Relaxed structures: PtAs2

In PtAs2, every As atom was replaced by P, Sb or Bi. Each began in the structure of PtAs2, and the atoms and the lattice relaxed within its symmetry.

PtAs2 (Pa-3), relaxed in BLYP (VASP):
{"group": "Pa-3", "cell": {"a": 6.202}, "sites": [["As", "8c", 0.1157, 0.6157, 0.8843], ["Pt", "4a", 0, 0, 0]]}

PtAs2 (Pa-3), relaxed in LAK (VASP):
{"group": "Pa-3", "cell": {"a": 6.083}, "sites": [["As", "8c", 0.1156, 0.6156, 0.8844], ["Pt", "4a", 0, 0, 0]]}

PtAs2 (Pa-3), relaxed in rev-vdW-DF2 (CP2K):
{"group": "Pa-3", "cell": {"a": 6.069}, "sites": [["As", "8c", 0.1172, 0.6172, 0.8828], ["Pt", "4a", 0, 0, 0]]}

PtP2 (Pa-3), relaxed in PBEsol (GPAW):
{"group": "Pa-3", "cell": {"a": 5.702}, "sites": [["P", "8c", 0.1109, 0.6109, 0.8891], ["Pt", "4a", 0, 0, 0]]}

PtP2 (Pa-3), relaxed in rev-vdW-DF2 (CP2K):
{"group": "Pa-3", "cell": {"a": 5.752}, "sites": [["P", "8c", 0.1105, 0.6105, 0.8895], ["Pt", "4a", 0, 0, 0]]}

PtSb2 (Pa-3), relaxed in rev-vdW-DF2 (CP2K):
{"group": "Pa-3", "cell": {"a": 6.593}, "sites": [["Pt", "4a", 0, 0, 0], ["Sb", "8c", 0.1252, 0.6252, 0.8748]]}

PtBi2 (Pa-3), relaxed in BLYP (VASP):
{"group": "Pa-3", "cell": {"a": 7.01}, "sites": [["Bi", "8c", 0.1287, 0.6287, 0.8713], ["Pt", "4a", 0, 0, 0]]}

PtBi2 (Pa-3), relaxed in rev-vdW-DF2 (CP2K):
{"group": "Pa-3", "cell": {"a": 6.872}, "sites": [["Bi", "8c", 0.1293, 0.6293, 0.8707], ["Pt", "4a", 0, 0, 0]]}

PtP2 (Pa-3), held on the lattice of PtAs2, relaxed in rev-vdW-DF2 (CP2K):
{"group": "Pa-3", "cell": {"a": 6.069}, "sites": [["P", "8c", 0.109, 0.609, 0.891], ["Pt", "4a", 0, 0, 0]]}
